Relaxed structures: B4N2AsP

The amount of C in B4N2AsP was varied, by putting it in place of one N atom (site 1 of 2) in cells of 32 and 16 atoms. In each cell the atoms and the lattice relaxed.

B4N2AsP (P1), relaxed in PBEsol (VASP):
8
Lattice="-2.9691 1.3883 0.0705 2.9552 4.1348 -0.0733 -2.1224 -1.3728 -4.893" pbc="T T T"
B -2.182 1.391 -4.702
B 0.752 2.757 -4.72
N -2.177 0.012 -4.066
N -2.147 2.764 -4.048
B -2.156 -0.004 -2.548
B -2.044 2.782 -2.515
P -0.182 2.748 -1.784
As -3.244 1.405 -1.685

B4N2AsP (P1), relaxed in LAK (VASP):
8
Lattice="-3.0008 1.4036 0.0901 2.9941 4.196 -0.0916 -2.1164 -1.3957 -4.8942" pbc="T T T"
B -2.171 1.406 -4.706
B 0.8 2.795 -4.749
N -2.185 0.006 -4.062
N -2.15 2.799 -4.042
B -2.185 -0.007 -2.525
B -2.064 2.818 -2.486
P -0.14 2.788 -1.8
As -3.249 1.42 -1.685

B4N2AsP (P1), relaxed in LDA (CP2K):
8
Lattice="-2.9377 1.3807 0.0745 2.9259 4.1161 -0.0771 -2.0933 -1.3671 -4.8499" pbc="T T T"
B -2.152 1.383 -4.661
B 0.754 2.745 -4.688
N -2.15 0.01 -4.029
N -2.122 2.751 -4.012
B -2.13 -0.006 -2.518
B -2.025 2.769 -2.486
P -0.174 2.737 -1.77
As -3.197 1.395 -1.67

C substituting for N (site 1 of 2) in B4N2AsP (P1), 12.5% C, relaxed in PBEsol (VASP):
32
Lattice="-5.9286 -2.7674 0.1619 2.1053 -4.1409 4.9176 -3.8146 4.1407 5.081" pbc="T T T"
B -0.062 0.01 0.244
B -3.029 -1.389 0.283
B -2.991 -2.787 2.432
B 0.059 -1.353 2.382
B -5.954 -1.413 2.518
B -2.912 0.017 2.47
As -1.115 -2.75 3.24
P -1.059 -0.008 3.216
P -4.007 -4.158 3.283
As -4.076 -1.387 3.31
P -3.998 1.387 3.285
As -7.019 0.009 3.405
B -0.951 -2.759 5.249
B -0.954 0.008 5.206
B -3.888 -4.157 5.275
B -3.897 -1.423 5.31
B -3.873 1.413 5.264
B -6.795 -0.013 5.412
N -0.9 -1.379 5.839
N -3.886 -5.523 5.917
N -0.894 -4.147 5.853
N -3.85 -2.813 5.922
C -3.866 0.001 5.906
N -3.839 2.8 5.933
N -6.798 -1.391 6.022
N -6.83 1.38 5.999
B -0.872 -1.399 7.354
B -3.741 -2.748 7.451
B -3.83 -0.024 7.473
B -6.706 -1.368 7.55
As -1.95 0.012 8.243
P -4.851 -1.395 8.299

C substituting for N (site 1 of 2) in B4N2AsP (P1), 12.5% C, relaxed in LDA (CP2K):
32
Lattice="-5.8688 -2.7529 0.1684 2.0775 -4.1195 4.8746 -3.7827 4.1188 5.0441" pbc="T T T"
B -0.061 0.009 0.237
B -2.998 -1.382 0.283
B -2.964 -2.77 2.422
B 0.051 -1.346 2.365
B -5.897 -1.404 2.509
B -2.892 0.015 2.458
As -1.1 -2.736 3.213
P -1.049 -0.007 3.189
P -3.967 -4.135 3.26
As -4.032 -1.382 3.285
P -3.958 1.379 3.262
As -6.945 0.006 3.384
B -3.856 -4.135 5.235
B -0.947 -2.744 5.203
B -0.951 0.008 5.164
B -3.841 1.403 5.223
B -3.864 -1.412 5.268
B -6.729 -0.013 5.372
N -0.896 -4.125 5.806
N -0.9 -1.373 5.794
N -3.855 -5.495 5.874
N -3.822 -2.796 5.879
C -3.837 0.001 5.863
N -3.813 2.784 5.888
N -6.739 -1.384 5.982
N -6.77 1.373 5.96
B -0.875 -1.39 7.301
B -3.719 -2.737 7.399
B -3.804 -0.021 7.42
B -6.654 -1.362 7.502
P -4.808 -1.389 8.235
As -1.936 0.011 8.174

C substituting for N (site 1 of 2) in B4N2AsP (P1), 25% C, relaxed in PBEsol (VASP):
16
Lattice="0.0012 5.4934 -0.001 -0.8391 2.7454 5.033 5.9506 2.7484 -0.1419" pbc="T T T"
B 5.826 5.5 0.082
B 2.915 6.887 0.107
B 2.901 4.097 0.152
B -0.025 5.491 0.264
N 2.958 2.745 0.767
C 2.969 5.498 0.752
N -0.056 1.377 0.86
N -0.024 4.118 0.879
B 3.002 5.462 2.304
B 3.047 8.264 2.286
B 0.08 4.147 2.402
B -0.004 6.839 2.371
As 4.865 5.503 3.147
P 4.885 8.235 3.098
P 1.921 4.125 3.169
As 1.869 6.864 3.183

C substituting for N (site 1 of 2) in B4N2AsP (P1), 25% C, relaxed in LAK (VASP):
16
Lattice="0.0011 5.5267 -0.0004 -0.893 2.7627 5.0618 6.0457 2.7649 -0.1902" pbc="T T T"
B 5.95 5.532 0.028
B 2.942 4.128 0.134
B 2.956 6.921 0.09
B -0.031 5.525 0.258
C 2.984 5.531 0.74
N 2.987 2.763 0.755
N -0.067 1.385 0.864
N -0.034 4.142 0.881
B 3.016 5.496 2.296
B 3.068 8.314 2.281
B 0.056 4.17 2.418
B -0.027 6.884 2.389
As 4.925 5.536 3.106
P 4.961 8.286 3.059
P 1.936 4.152 3.166
As 1.883 6.906 3.18

C substituting for N (site 1 of 2) in B4N2AsP (P1), 25% C, relaxed in LDA (CP2K):
16
Lattice="0.0013 5.4591 -0.0009 -0.835 2.7284 4.9926 5.8969 2.7313 -0.1449" pbc="T T T"
B 2.875 4.074 0.145
B 5.772 5.466 0.076
B 2.889 6.842 0.103
B -0.026 5.457 0.259
C 2.942 5.464 0.744
N 2.929 2.729 0.759
N -0.057 1.368 0.855
N -0.027 4.093 0.872
B 2.973 5.429 2.284
B 3.016 8.212 2.268
B 0.074 4.12 2.386
B -0.005 6.797 2.356
P 1.902 4.1 3.142
As 4.822 5.467 3.116
P 4.841 8.185 3.07
As 1.855 6.82 3.154
